Lu2Co21B6 (Fm-3m)

The starting structure is that of Lu2Ni21B6 (Fm-3m), with Ni replaced by Co.

Method
VASP relaxed the atoms and the lattice in PBE, with PBE PAW potentials (B, Co, Lu_3), a 520 eV cutoff, Gaussian smearing of 0.1 eV and 4×4×4 k-points along the computed cell's own vectors. The spins are collinear and spin–orbit coupling is left out, so no moment has an orbital part. An atom's moment is the part within a sphere round it, so the atoms' moments needn't add up to the cell's. In a test, such moments on V to Ni lay typically 0.2 to 0.4 μB from measured ordered moments.

Computing times, on virtual CPUs of a shared server
Method | k-points | Work | Runs | Total CPU time
PBE (VASP) | 4×4×4 | 1 cell of 29 atoms, relaxed | 2 | 58 min
A total includes any relaxation, mostly from another method's geometry, and further runs for band edges, spin states, other properties or references, whose cells and meshes can differ.

The PBE formation energy is against the pure elements, each relaxed by the same method, and has no fitted corrections. In a test on known compounds, such values lay typically 0.05 eV per atom from measured enthalpies, and over 0.18 in one case of ten. It doesn't show whether the crystal is stable against other compounds.

Structure
The crystal is cubic (Fm-3m). Its 29-atom cell in fractional coordinates:
a, b, c = 7.505, 7.505, 7.505 Å; α, β, γ = 60°, 60°, 60°
B 0.7268 0.7268 0.2732
B 0.2732 0.7268 0.2732
B 0.7268 0.2732 0.2732
B 0.2732 0.2732 0.7268
B 0.7268 0.2732 0.7268
B 0.2732 0.7268 0.7268
Co 0 0 0
Co 0.6125 0.6125 0.1624
Co 0.6125 0.1624 0.6125
Co 0.1624 0.6125 0.6125
Co 0.6125 0.6125 0.6125
Co 0.3875 0.3875 0.8376
Co 0.3875 0.8376 0.3875
Co 0.8376 0.3875 0.3875
Co 0.3875 0.3875 0.3875
Co 0 0 0.3365
Co 0.6635 0 0.3365
Co 0 0.6635 0.3365
Co 0.6635 0.3365 0
Co 0 0.3365 0
Co 0 0.3365 0.6635
Co 0.3365 0.6635 0
Co 0.3365 0 0.6635
Co 0.3365 0 0
Co 0 0 0.6635
Co 0 0.6635 0
Co 0.6635 0 0
Lu 0.75 0.75 0.75
Lu 0.25 0.25 0.25

Spin moments in μB, in the same order of atoms:
PBE: −0.08 −0.08 −0.08 −0.08 −0.08 −0.08 1.66 0.75 0.75 0.75 0.75 0.75 0.75 0.75 0.75 1.27 1.27 1.27 1.27 1.27 1.27 1.27 1.27 1.27 1.27 1.27 1.27 −0.26 −0.26

Results
Property | Method and value
Net spin moment of the 29-atom cell | PBE gives 21.68 μB
Formation energy | PBE gives −0.232 eV/atom
Volume | PBE gives 10.31 Å³ per atom

In PBE the state given has parallel spins, and no gap or one of under 0.1 eV. Its spins started with sizes of 2.5 μB on Co. The crystal was relaxed from a start with parallel spins. No other order was tried, so the true one is left open. The relaxation kept the symmetry of the atoms and their starting spins. Any distortions of under 0.02 Å were then averaged out.